Orthorhombic Mo2TiVSi4 from first principles

Mo2TiVSi4 was modelled from Nb2TiVSi4 (Pmm2; itself made from TiSi by substitution) by replacing Nb by Mo.

Method
PBEsol: plane-wave DFT (Quantum ESPRESSO), gave the structure
r2SCAN: meta-GGA DFT (GPAW), at the PBEsol geometry

Computing times, on virtual CPUs of a shared server
Method | k-points | One run
PBEsol (Quantum ESPRESSO) | 11×5×8 | 6.5 min on 8 CPUs
r2SCAN (GPAW) | 11×5×8 | not given
One run is the wall time to compute the 8-atom cell from scratch, at fixed geometry with those k-points, plus any analysis of its bands, orbitals and charges, which differs between methods.

The cell's proportions changed by 24% as it relaxed. The density of states is a broadened average over interpolated bands, and can be 20% or more from the value at the Fermi level itself.

Structure
The crystal is orthorhombic, Pmm2 (No. 25), with a = 2.907 Å, b = 7.688 Å, c = 5.057 Å. Its sites are Si 2g (0, 0.249, 0.628), 2h (1/2, 0.254, 0.140); Ti 1a (0, 0, 0.968); V 1c (1/2, 0, 0.466); Mo 1b (0, 1/2, 0.966), 1d (1/2, 1/2, 0.468).

Properties
Method | Formation energy (eV/atom) | Volume per atom (Å³) | Density of states within 0.4 eV of E_F (states/eV per atom)
PBEsol | −0.389 | 14.13 | 0.60
r2SCAN | n/a | n/a | 0.55

It has no band gap in PBEsol, and the states at the Fermi level are mainly Mo d and V d. The machine-learned potential MACE-MPA-0 has no result, as it relaxes the crystal to another structure.